TaPt4Zn3 (P4/mmm)

The starting structure is a calculated one from the Alexandria database (agm005982165).

Method
r2SCAN: meta-GGA DFT (our DFT code), gave the structure
PBEsol: plane-wave DFT (our DFT code), relaxed for itself
PET-MAD-S 1.6: machine-learned potential, relaxed for itself
HSE06: hybrid DFT (our DFT code), relaxed for itself

Computing times, on virtual CPUs of a shared AMD EPYC server
Method | k-points | One run
r2SCAN (our DFT code) | 13×13×3 | 45 s on 1 CPU
r2SCAN (VASP) | 13×13×3 | not given
PBEsol (our DFT code) | 13×13×3 | 34 s on 1 CPU
MS-B86bl (VASP) | 13×13×3 | not given
r2SCAN+SOC (our DFT code) | 13×13×3 | 48 s on 2 CPUs
HSE06 (our DFT code) | 12×12×3 | 30 s on 8 CPUs
PET-MAD-S 1.6 | n/a | under 1 s on 1 CPU
One run is the wall time to compute the 8-atom cell from scratch, at fixed geometry with those k-points, plus any analysis of its bands, orbitals and charges, which differs between methods.

HSE06 tends to make a metal's bands too wide and its moments too large, so a GGA is often nearer to measurement. The density of states is a broadened average over interpolated bands, and can be 20% or more from the value at the Fermi level itself. The k-mesh alone can make changes of about 3% in the density of states, so its trend here is hardly resolved.

Properties
Property | r2SCAN | PBEsol | PET-MAD-S 1.6 | HSE06
Formation energy (eV/atom) | −0.651 | −0.604 | −0.658 | −0.739
Bulk modulus (GPa) | n/a | 213 | 176 | 200
Density of states within 0.4 eV of E_F (states/eV per atom) | 0.33 | 0.35 | n/a | 0.28
Shear modulus (GPa) | n/a | 85 | 68 | 88

Stability
At 0 K, PBEsol finds no imaginary vibration at the zone centre.

Structure
The crystal is tetragonal (P4/mmm). Its primitive cell in POSCAR format:
TaPt4Zn3
1.0
2.8483 0 0
0 2.8483 0
0 0 14.4608
Zn Ta Pt
3 1 4
Direct
0 0 0.5
0 0 0.2601
0 0 0.7399
0 0 0
0.5 0.5 0.1351
0.5 0.5 0.8649
0.5 0.5 0.3791
0.5 0.5 0.6209